Be2HF3 (C2)

This crystal was modelled from BeH2 (I-42d) by replacing 75% of the H by F in an ordered pattern.

The geometry is from HSE06 (our DFT code, 420 eV cutoff) under symmetry constraints. Single-point runs followed with LAK (VASP). Values from r2SCAN (our DFT code) and the machine-learned potential SevenNet-l3i5 follow a separate relaxation.

Computing times, on virtual CPUs of a shared Intel Xeon server
Method | k-points | One run
HSE06 (our DFT code) | 9×9×9 | 77 s on 4 CPUs
r2SCAN (our DFT code) | 9×9×9 | 1.8 min on 1 CPU
LAK (VASP) | 9×9×9 | not given
RPA@r2SCAN (VASP) | n/a | not given
HSE06+BSE (VASP) | 7×7×7 | not given
SevenNet-l3i5 | n/a | under 1 s on 1 CPU
One run is the wall time to compute the 6-atom cell from scratch, at fixed geometry with those k-points, plus any analysis of its bands, orbitals and charges, which differs between methods. The time of a method with +BSE in its name includes its semilocal bands and screening, but not the run whose gap it borrows. The RPA's time for a cell covers about twenty starts of its program, on the primitive cell and several k-meshes, which count as one run.

The crystal is monoclinic (C2). Its primitive cell in POSCAR format:
Be2HF3
1.0
-2.0964 2.3574 3.3367
2.4255 -2.3574 3.5554
2.0964 2.3574 -3.3367
F H Be
3 1 2
Direct
0.7904 0.625 0.6654
0.3775 0.0397 0.1315
0.8418 0.2103 0.8378
0.9938 0.125 0.3688
0.7512 0.2481 0.4934
0.9953 0.0019 0.0031

Be has 3 F at 1.54 to 1.55 and 1 H at 1.44 Å.

Property | Method and value
Band gap (eV) | HSE06 gives 9.00, r2SCAN gives 8.31, LAK gives 7.62
Volume per atom (Å³) | HSE06 gives 12.22, r2SCAN gives 11.50, SevenNet-l3i5 gives 12.62
Bulk modulus (GPa) | SevenNet-l3i5 gives 28
Harmonic-mean electron mass (m_e) | r2SCAN gives 2.395, LAK gives 2.623
Harmonic-mean hole mass (m_e) | r2SCAN gives 1.96, LAK gives 1.78
Shear modulus (GPa) | SevenNet-l3i5 gives 17
Debye temperature from elasticity (K) | SevenNet-l3i5 gives 457

In HSE06 the gap is indirect. Excitons were added by the Bethe-Salpeter equation (HSE06+BSE, in VASP), on PBEsol bands moved rigidly to the gap of HSE06. In tests, such excitons' binding energies lay up to 35% above those of published calculations. The ions are held still. In a polar crystal their screening weakens the real binding, at times severalfold if it is well under 1 eV. The equation's k-mesh and limited bands can put its refractive index 5% off, or 10% near the absorption edge. HSE06's gap is often 1 to 3 eV too narrow in a wide-gap crystal, and about 1 eV in a thin film, which puts the excitons too low by as much, and an index up to 15% too high. In HSE06+BSE, the lowest direct exciton's binding energy is 2.73 eV, the lowest bright exciton's energy is 7.09 eV and the mean refractive index at 589 nm is 1.44. The binding energy counts from the smallest direct gap, and that exciton is bright.

At 0 K, HSE06 finds no imaginary vibration at the zone centre. Its HSE06 energy of mixing from BeH2 and BeF2 in the I-42d structure is +30 meV/atom. The RPA's numerical error is about 5 meV per atom in a crystal with a clear gap and 15 in one without, or at times three times that, so it doesn't resolve smaller differences. In RPA@r2SCAN (VASP), at the HSE06 geometry, this crystal's energy of mixing from BeH2 and BeF2 in the I-42d structure is 29.2 meV/atom.